Relaxed structures: In5GaAl2As8

One point defect at a time was put into In5GaAl2As8: Al vacancy (site 1 of 2); In interstitial. The perfect cell has 32 atoms. Its lattice was held, and the atoms relaxed.

In5GaAl2As8 (Pm), relaxed in SG4 (VASP):
{"group": "Pm", "cell": {"a": 6.846, "b": 4.176, "c": 14.508, "beta": 90.07}, "sites": [["Al", "1a", 0.5004, 0, 0.3414], ["Al", "1b", 0.504, 0.5, 0.5808], ["As", "1a", 0.1181, 0, 0.8198], ["As", "1a", 0.1415, 0, 0.3379], ["As", "1a", 0.6175, 0, 0.1818], ["As", "1a", 0.6372, 0, 0.6524], ["As", "1b", 0.1169, 0.5, 0.0799], ["As", "1b", 0.1382, 0.5, 0.5924], ["As", "1b", 0.6128, 0.5, 0.4187], ["As", "1b", 0.6153, 0.5, 0.9172], ["Ga", "1a", 0.0016, 0, 0.6614], ["In", "1a", 0.5013, 0, 0.8233], ["In", "1a", 0.9986, 0, 0.1707], ["In", "1b", 0.0005, 0.5, 0.4232], ["In", "1b", 0.4968, 0.5, 0.0898], ["In", "1b", 0.9954, 0.5, 0.9092]]}

In5GaAl2As8 (Pm), relaxed in HSE06 (our DFT code):
{"group": "Pm", "cell": {"a": 6.881, "b": 4.193, "c": 14.57, "beta": 90.07}, "sites": [["Al", "1a", 0.5044, 0, 0.5805], ["Al", "1b", 0.4998, 0.5, 0.3407], ["As", "1a", 0.1174, 0, 0.0806], ["As", "1a", 0.1382, 0, 0.5918], ["As", "1a", 0.6127, 0, 0.4184], ["As", "1a", 0.6163, 0, 0.9169], ["As", "1b", 0.118, 0.5, 0.8208], ["As", "1b", 0.1413, 0.5, 0.3378], ["As", "1b", 0.6175, 0.5, 0.1811], ["As", "1b", 0.6365, 0.5, 0.653], ["Ga", "1b", 0.0021, 0.5, 0.662], ["In", "1a", 0.0005, 0, 0.4227], ["In", "1a", 0.4967, 0, 0.0892], ["In", "1a", 0.9957, 0, 0.9101], ["In", "1b", 0.5006, 0.5, 0.8238], ["In", "1b", 0.9982, 0.5, 0.1708]]}

A neutral Al vacancy (site 1 of 2) in In5GaAl2As8 (Pm), 32-atom cell, spin-polarized, relaxed in r2SCAN (our DFT code):
31
Lattice="-6.8825 -4.1877 0.004 6.8825 -4.1877 -0.004 -0.0085 4.1877 14.5617" pbc="T T T"
As -4.232 -4.188 1.23
As 2.635 -4.188 1.225
In 0.02 -4.188 1.322
In 0.035 0 1.313
As -0.826 -6.288 2.632
As -0.826 -2.087 2.632
In -3.47 -2.092 2.659
In 3.413 -2.096 2.655
Ga -0.012 -6.217 4.955
Ga -0.012 -2.158 4.955
As -4.408 -2.05 5.123
As 2.475 -2.137 5.119
As -1.072 -4.188 5.938
As -0.933 0 5.927
Al 3.436 -4.188 6.128
In 0.003 -4.188 8.333
In 0.043 0 8.385
As 2.68 0 8.378
As 2.675 -4.188 8.482
Al -3.431 -2.118 9.548
Al 3.452 -2.069 9.544
As -0.97 -2.1 9.614
As -0.97 2.1 9.614
As -4.249 -2.107 11.894
As 2.633 -2.081 11.89
In 0.012 -2.092 12.041
In 0.012 2.092 12.041
In -3.429 0 13.262
In 3.453 0 13.276
As -0.816 0 13.386
As 6.071 0 13.381

A neutral Al vacancy (site 1 of 2) in In5GaAl2As8 (Pm), 32-atom cell, spin-polarized, relaxed in PBEsol (our DFT code):
31
Lattice="-6.8589 -4.1771 0.0039 6.8589 -4.1771 -0.0039 -0.0083 4.1771 14.5213" pbc="T T T"
As -4.21 -4.177 1.221
In 0.015 -4.177 1.337
As 2.63 -4.177 1.271
In 0.035 0 1.329
As -0.819 -6.271 2.664
In -3.463 -2.108 2.703
As -0.819 -2.084 2.664
In 3.396 -2.069 2.699
Ga 0.025 -6.191 4.989
Ga 0.025 -2.163 4.989
As -4.352 -2.157 5.197
As 2.507 -2.02 5.193
As -1.144 -4.177 5.913
As -0.945 0 5.901
Al 3.396 -4.177 6.07
As 2.703 0 8.149
In 0.002 -4.177 8.282
In 0.07 0 8.343
As 2.654 -4.177 8.44
Al -3.436 -2.144 9.464
Al 3.423 -2.033 9.46
As -0.969 -2.092 9.571
As -0.969 2.092 9.571
As -4.237 -2.119 11.833
As 2.622 -2.059 11.829
In 0.005 -2.088 12.004
In 0.005 2.088 12.004
In -3.427 0 13.193
In 3.429 0 13.262
As -0.816 0 13.356
As 6.047 0 13.355

A neutral Al vacancy (site 1 of 2) in In5GaAl2As8 (Pm), 32-atom cell, spin-polarized, relaxed in HSE06 (our DFT code) (doubtful):
31
Lattice="-6.8808 -4.1926 0.0041 6.8808 -4.1926 -0.0041 -0.0086 4.1926 14.5698" pbc="T T T"
As -4.251 -4.193 1.23
As 2.614 -4.193 1.209
In 0.003 -4.193 1.325
In 0.017 0 1.311
As -0.858 -6.296 2.619
In -3.497 -2.085 2.633
As -0.858 -2.089 2.619
In 3.384 -2.107 2.629
Ga -0.047 -6.285 4.94
Ga -0.047 -2.101 4.94
As 2.439 -2.158 5.097
As -4.442 -2.034 5.101
As -0.922 -4.193 5.978
As -0.967 0 5.974
Al 3.394 -4.193 6.147
As 2.745 0 8.296
In 0.05 -4.193 8.421
In 0.108 0 8.408
As 2.704 -4.193 8.52
Al 3.459 -2.039 9.549
Al -3.422 -2.153 9.553
As -0.952 -2.087 9.63
As -0.952 2.087 9.63
As -4.244 -2.106 11.906
As 2.637 -2.086 11.902
In 0.017 -2.091 12.06
In 0.017 2.091 12.06
In -3.434 0 13.268
In 3.45 0 13.272
As -0.822 0 13.399
As 6.066 0 13.384

A neutral In interstitial in In5GaAl2As8 (Pm), 32-atom cell, relaxed in r2SCAN (our DFT code):
33
Lattice="-6.8825 -4.1877 0.004 6.8825 -4.1877 -0.004 -0.0085 4.1877 14.5617" pbc="T T T"
As 2.569 -4.159 1.207
As -4.288 -4.132 1.229
In -0.07 0.035 1.185
In -0.04 -4.129 1.293
As -0.879 -6.241 2.532
In 3.397 -2.102 2.566
In -3.415 -2.003 2.57
As -0.798 -2.038 2.644
Ga 1.367 0.053 3.773
In -0.114 -6.104 5.045
Ga -0.073 -2.06 5.012
As 2.506 -2.098 5.141
As -4.302 -1.972 5.119
As -1.094 -3.976 6.118
As -0.982 -0.007 6.076
Al -3.561 -4.116 6.182
Al 3.44 -4.134 6.234
In -0.026 -4.094 8.517
As 2.625 -4.128 8.546
In -0.026 0.044 8.509
As 2.614 0.062 8.527
Al -3.49 -2.039 9.645
Al 3.393 -2.026 9.63
As 5.843 -2.027 9.64
As -1.043 -2.023 9.719
As -4.315 -2.037 11.945
As 2.575 -2.037 11.937
In -0.039 2.149 12.045
In -0.029 -2.01 12.109
In -3.458 0.055 13.25
In 3.378 0.057 13.265
As 5.982 0.053 13.311
As -0.859 0.086 13.388

A neutral In interstitial in In5GaAl2As8 (Pm), 32-atom cell, relaxed in PBEsol (our DFT code):
33
Lattice="-6.8589 -4.1771 0.0039 6.8589 -4.1771 -0.0039 -0.0083 4.1771 14.5213" pbc="T T T"
In -0.077 0.023 1.141
As -4.271 -4.12 1.231
As 2.575 -4.146 1.209
In -0.027 -4.134 1.311
As -0.863 -6.25 2.538
In 3.385 -2.087 2.567
In -3.397 -2 2.568
As -0.78 -2.029 2.637
Ga 1.292 0.07 3.736
Ga -0.057 -2.067 5.002
In -0.112 -6.06 5.051
As 2.496 -2.092 5.119
As -4.289 -1.967 5.097
As -0.955 -0.004 6.043
As -1.105 -3.95 6.123
Al -3.573 -4.109 6.16
Al 3.443 -4.122 6.209
In -0.02 -4.083 8.506
As 2.617 -4.119 8.517
In -0.022 0.04 8.478
As 2.604 0.06 8.509
Al -3.479 -2.034 9.616
Al 3.38 -2.024 9.602
As 5.829 -2.028 9.607
As -1.033 -2.014 9.694
As -4.3 -2.029 11.917
As 2.567 -2.037 11.91
In -0.039 2.13 12.007
In -0.027 -1.989 12.079
In -3.447 0.054 13.222
In 3.355 0.056 13.23
As 5.953 0.053 13.24
As -0.855 0.089 13.373

A neutral In interstitial in In5GaAl2As8 (Pm), 32-atom cell, relaxed in SG4 (VASP):
33
Lattice="-6.8461 -4.176 0.004 6.8461 -4.176 -0.004 -0.0084 4.176 14.5083" pbc="T T T"
In -0.078 0.013 1.129
As -4.261 -4.121 1.235
As 2.579 -4.147 1.21
In -0.022 -4.144 1.322
As -0.855 -6.265 2.545
In 3.378 -2.088 2.577
In -3.389 -2.003 2.575
As -0.771 -2.032 2.64
Ga 1.274 0.078 3.738
Ga -0.052 -2.074 4.999
In -0.116 -6.039 5.061
As 2.492 -2.099 5.122
As -4.284 -1.956 5.099
As -0.941 -0.003 6.026
Al -3.59 -4.107 6.146
As -1.125 -3.935 6.123
Al 3.45 -4.119 6.207
In -0.019 -4.08 8.496
As 2.614 -4.118 8.508
In -0.021 0.036 8.465
As 2.601 0.061 8.499
Al -3.473 -2.034 9.6
Al 3.372 -2.023 9.585
As 5.816 -2.03 9.588
As -1.033 -2.012 9.686
As -4.291 -2.026 11.9
As 2.567 -2.039 11.893
In -0.041 2.127 11.988
In -0.025 -1.982 12.068
In -3.439 0.053 13.212
In 3.343 0.057 13.213
As 5.94 0.054 13.216
As -0.848 0.092 13.37
